Relaxed structures: LaAsO3

Films of LaAsO3 with (001) faces were cut to different thicknesses. Each has the bulk's composition, and bare surfaces. Indices refer to the conventional cell of the ordered crystal (P21/m). The in-plane lattice was held at the bulk's, and all atoms relaxed.

LaAsO3 (P21/m), relaxed in PBE (Quantum ESPRESSO):
{"group": "P2_1/m", "cell": {"a": 4.462, "b": 5.405, "c": 6.293, "beta": 105.93}, "sites": [["As", "2e", 0.077, 0.75, 0.1429], ["La", "2e", 0.3368, 0.75, 0.6993], ["O", "2e", 0.3367, 0.25, 0.8877], ["O", "4f", 0.1924, 0.5014, 0.3431]]}

The (001) surface of LaAsO3 (P21/m), 6.1 Å film, relaxed in PBE (Quantum ESPRESSO):
10
Lattice="4.4622 0 0 0 5.4051 0 0 0 17.6935" pbc="T T F"
As 0.054 1.351 6.558
O 1.805 1.351 6.848
O 4.179 2.715 7.792
O 4.179 5.392 7.792
La 2.03 4.054 7.891
La 4.159 1.351 9.802
O 2.01 0.013 9.902
O 2.01 2.69 9.902
O 4.385 4.054 10.846
As 1.673 4.054 11.135

The (001) surface of LaAsO3 (P21/m), 12.1 Å film, relaxed in PBE (Quantum ESPRESSO):
20
Lattice="4.4622 0 0 0 5.4051 0 0 0 23.7445" pbc="T T F"
As 0.027 1.351 6.619
O 1.795 1.351 6.824
O 4.186 2.725 7.841
La 2.046 4.054 7.781
O 4.186 5.383 7.841
O 1.999 2.725 9.826
O 1.999 5.383 9.826
La 4.171 1.351 9.954
As 1.813 4.054 11.07
O 0.03 4.054 11.222
O 3.424 1.351 12.522
As 1.641 1.351 12.675
La 3.745 4.054 13.791
O 1.455 0.022 13.919
O 1.455 2.68 13.919
O 3.731 0.022 15.904
O 3.731 2.68 15.904
La 1.409 1.351 15.963
O 1.659 4.054 16.921
As 3.427 4.054 17.125

The (001) surface of LaAsO3 (P21/m), 18.2 Å film, relaxed in PBE (Quantum ESPRESSO):
30
Lattice="4.4622 0 0 0 5.4051 0 0 0 29.7955" pbc="T T F"
As 0.035 1.351 6.62
O 1.804 1.351 6.821
O 4.195 2.725 7.841
La 2.055 4.054 7.776
O 4.195 5.383 7.841
O 2.006 2.724 9.822
O 2.006 5.384 9.822
La 4.177 1.351 9.961
As 1.818 4.054 11.058
O 0.031 4.054 11.196
O 3.422 1.351 12.528
As 1.633 1.351 12.723
La 3.751 4.054 13.704
O 1.462 0.009 13.944
O 1.462 2.694 13.944
O 3.719 2.711 15.852
O 3.719 5.396 15.852
La 1.431 1.351 16.091
As 3.548 4.054 17.072
O 1.76 4.054 17.268
O 0.688 1.351 18.6
As 3.364 1.351 18.737
La 1.005 4.054 19.835
O 3.175 0.021 19.973
O 3.175 2.682 19.973
O 0.987 0.022 21.954
La 3.127 1.351 22.02
O 0.987 2.68 21.954
O 3.378 4.054 22.974
As 0.685 4.054 23.176
